Magnetic moments of W6Cr6B (Fd-3m)

The starting structure is that of W6Fe6C (Fd-3m), with Fe replaced by Cr, and C replaced by B.

VASP relaxed the atoms and the lattice in PBE, with PBE PAW potentials (B, Cr_pv, W_sv), a 520 eV cutoff, Gaussian smearing of 0.1 eV and 4×4×4 k-points along the computed cell's own vectors. The spins are collinear and spin–orbit coupling is left out, so no moment has an orbital part. An atom's moment is the part within a sphere round it, so the atoms' moments needn't add up to the cell's.

Computing times, on virtual CPUs of a shared server
Method | k-points | Work | Runs | Total CPU time
PBE (VASP) | 4×4×4 | 1 cell of 26 atoms, relaxed | 4 | 4 h
A total includes any relaxation, mostly from another method's geometry, and further runs for band edges, spin states, other properties or references, whose cells and meshes can differ.

The PBE formation energy is against the pure elements, each relaxed by the same method, and has no fitted corrections. In a test on known compounds, such values lay typically 0.05 eV per atom from measured enthalpies, and over 0.18 in one case of ten.

The crystal is cubic (Fd-3m). Its 26-atom cell in fractional coordinates:
a, b, c = 7.897, 7.897, 7.897 Å; α, β, γ = 60°, 60°, 60°
B 0.75 0.75 0.75
B 0.5 0.5 0.5
Cr 0.9191 0.2427 0.9191
Cr 0.3309 0.0073 0.3309
Cr 0.3309 0.3309 0.3309
Cr 0.0073 0.3309 0.3309
Cr 0.9191 0.9191 0.2427
Cr 0.2427 0.9191 0.9191
Cr 0.3309 0.3309 0.0073
Cr 0.125 0.125 0.625
Cr 0.9191 0.9191 0.9191
Cr 0.125 0.625 0.125
Cr 0.125 0.125 0.125
Cr 0.625 0.125 0.125
W 0.3038 0.6962 0.6962
W 0.3038 0.3038 0.6962
W 0.5538 0.9462 0.5538
W 0.9462 0.5538 0.5538
W 0.5538 0.9462 0.9462
W 0.6962 0.3038 0.3038
W 0.9462 0.5538 0.9462
W 0.3038 0.6962 0.3038
W 0.5538 0.5538 0.9462
W 0.6962 0.3038 0.6962
W 0.6962 0.6962 0.3038
W 0.9462 0.9462 0.5538

Spin moments in μB, in the same order of atoms:
PBE: 0.00 0.00 0.00 0.00 0.00 0.00 0.00 0.00 0.00 0.00 0.00 0.00 0.00 0.00 0.00 0.00 0.00 0.00 0.00 0.00 0.00 0.00 0.00 0.00 0.00 0.00

Property | Method and value
Net spin moment of the 26-atom cell | PBE gives 0.00 μB
Formation energy | PBE gives 0.034 eV/atom
Volume | PBE gives 13.40 Å³ per atom

In PBE the state given has no atom with a moment of 0.1 μB or more, and no gap or one of under 0.1 eV. Its spins started with sizes of 3 μB on Cr. The crystal was first relaxed from a start with parallel spins, and two other patterns of signs were then tried at that geometry. Both ended with much the same moments as the first. An order that wasn't tried may lie lower. The relaxation kept the symmetry of the atoms and their starting spins. Any distortions of under 0.02 Å were then averaged out.

As the formation energy is positive, the crystal is unstable against its elements in this method.